Cubic HfZn3 from first principles

HfZn3 was built from HfAl3 (I4/mmm) by replacing Al by Zn.

Method
The geometry is from PBEsol (our DFT code, 420 eV cutoff) under symmetry constraints. Values from the machine-learned potential PET-OMat-S follow a separate relaxation.

Computing times, on virtual CPUs of a shared Intel Xeon (Granite Rapids) server
Method | k-points | One run
PBEsol (our DFT code) | 11×11×11 | 44 s on 1 CPU
r2SCAN (our DFT code) | 11×11×11 | 74 s on 1 CPU
PET-OMat-S | n/a | under 1 s on 1 CPU
One run is the wall time to compute the 4-atom cell from scratch, at fixed geometry with those k-points, plus any analysis of its bands, orbitals and charges, which differs between methods.

The cell's proportions changed by 60% as it relaxed. The plasma energy is the unscreened one, from the bands' slopes on the Fermi surface, which was sampled on a fine grid of its own, and not on the k-mesh. It is not the plasmon's energy, which is shifted by transitions between bands. Among metals that have been measured, Drude fits to optical data mostly come within 10% of such values for simple and noble metals. They are up to about 40% lower for transition metals and their compounds, and lower still for strongly correlated ones. Spin-orbit coupling can matter with Hf: in tests on metals with 5d elements, it lowered the plasma energy by 5% typically and 17% at most. The resistivity is only the part that phonons cause in a perfect, ordered crystal, by the Boltzmann equation with harmonic phonons and no thermal expansion. In tests, half of 39 compounds measured 1.2 to 2 times PBEsol's, in part from their defects. A third measured more, carbides often several times as much, and a few somewhat less. Spin-orbit coupling is left out, and can matter with Hf: in tests with Ta, W, Re, Ir and Pt, leaving it out put the resistivity 4 to 36% low.

Structure
{"space_group": "Fm-3m (No. 225)", "abc_angstrom": [6.277, 6.277, 6.277], "angles": [90, 90, 90], "sites": [["Zn", "4b", 0, 0, 0.5], ["Zn", "8c", 0.25, 0.25, 0.25], ["Hf", "4a", 0, 0, 0]]}

Stability
At 0 K, PBEsol finds no imaginary vibration in a supercell of 108 atoms.

Properties
Property | PBEsol | PET-OMat-S
Formation energy (eV/atom) | −0.086 | −0.066
Volume per atom (Å³) | 15.46 | 16.31
Resistivity from phonons at 300 K (mean over directions), in μΩ cm | 21.4 | n/a
Drude plasma energy (mean over directions), in eV | 4.37 | n/a

It has no band gap in PBEsol. Local-orbital LDA in the program SIESTA disagrees on the volume per atom, giving 14.31 Å³.